Relaxed structures: FeCo3

The outermost plane of Fe on both faces of a (001) film of FeCo3 was replaced by Al, Mn or Cu. The film has 8 atoms in its cell. They relaxed, at the in-plane lattice that an earlier step gave it.

A (001) film of FeCo3, about 8 Å thick ({111} on the underlying cubic axes), spin-polarized, relaxed in PBEsol (VASP):
8
Lattice="4.2511 0 0 0 2.4732 0 0 0 19.0327" pbc="T T F"
Fe 2.772 0 6.489
Co 0.643 1.237 6.563
Co 1.301 0 8.529
Co 3.442 1.237 8.509
Co 4.161 0 10.504
Co 2.019 1.237 10.524
Fe 2.69 0 12.544
Co 0.567 1.237 12.47

A (001) film of FeCo3, about 8 Å thick ({111} on the underlying cubic axes), with Al for the outermost Fe, spin-polarized, relaxed in PBEsol (VASP):
8
Lattice="4.2511 0 0 0 2.4732 0 0 0 19.055" pbc="T T F"
Al 2.776 0 6.364
Co 0.645 1.237 6.597
Co 3.456 1.237 8.54
Co 1.327 0 8.564
Co 4.135 0 10.491
Co 2.005 1.237 10.515
Co 0.565 1.237 12.458
Al 2.686 0 12.691

A (001) film of FeCo3, about 8 Å thick ({111} on the underlying cubic axes), with Mn for the outermost Fe, spin-polarized, relaxed in PBEsol (VASP):
8
Lattice="4.2511 0 0 0 2.4732 0 0 0 19.055" pbc="T T F"
Mn 2.789 0 6.427
Co 0.659 1.237 6.566
Co 3.436 1.237 8.527
Co 1.307 0 8.554
Co 4.154 0 10.501
Co 2.025 1.237 10.528
Co 0.551 1.237 12.489
Mn 2.672 0 12.628

A (001) film of FeCo3, about 8 Å thick ({111} on the underlying cubic axes), with Cu for the outermost Fe, spin-polarized, relaxed in PBEsol (VASP):
8
Lattice="4.2511 0 0 0 2.4732 0 0 0 19.055" pbc="T T F"
Cu 2.72 0 6.45
Co 0.596 1.237 6.641
Co 3.43 1.237 8.511
Co 1.322 0 8.57
Co 4.139 0 10.485
Co 2.032 1.237 10.544
Co 0.614 1.237 12.414
Cu 2.741 0 12.604
